Relaxed structures: InAlN2

One point defect at a time was put into InAlN2: N vacancy (next to 1 Al and 3 In); Al vacancy. The perfect cell has 36 atoms. Its lattice was held, and the atoms relaxed.

A neutral N vacancy (next to 1 Al and 3 In) in InAlN2 (P3m1), 36-atom cell, spin-polarized, relaxed in PBE (Quantum ESPRESSO):
{"group": "R3m", "cell": {"a": 10.01, "c": 16.522}, "sites": [["Al", "3a", 0, 0, 0.1656], ["Al", "3a", 0, 0, 0.4966], ["Al", "3a", 0, 0, 0.8467], ["Al", "18c", 0.0001, 0.3328, 0.1648], ["In", "9b", 0.2023, 0.1011, 0.6656], ["In", "9b", 0.2212, 0.4423, 0.667], ["In", "9b", 0.222, 0.4439, 0.998], ["N", "3a", 0, 0, 0.0514], ["N", "3a", 0, 0, 0.3829], ["N", "9b", 0.22, 0.11, 0.8644], ["N", "9b", 0.2219, 0.4438, 0.1964], ["N", "9b", 0.2221, 0.4442, 0.8641], ["N", "18c", 0.0065, 0.3366, 0.384]]}

A neutral Al vacancy in InAlN2 (P3m1), 36-atom cell, spin-polarized, relaxed in PBE (Quantum ESPRESSO):
{"group": "R3m", "cell": {"a": 10.01, "c": 16.522}, "sites": [["Al", "3a", 0, 0, 0.1644], ["Al", "3a", 0, 0, 0.5012], ["Al", "18c", 0.0009, 0.3389, 0.8316], ["In", "9b", 0.2185, 0.437, 0.333], ["In", "9b", 0.2212, 0.1106, 0.3316], ["In", "9b", 0.2222, 0.4444, 0.6635], ["N", "3a", 0, 0, 0.0496], ["N", "3a", 0, 0, 0.3866], ["N", "3a", 0, 0, 0.6996], ["N", "9b", 0.1987, 0.3974, 0.5368], ["N", "9b", 0.2207, 0.1103, 0.198], ["N", "9b", 0.2216, 0.4431, 0.1991], ["N", "18c", 0.0014, 0.3316, 0.0519]]}
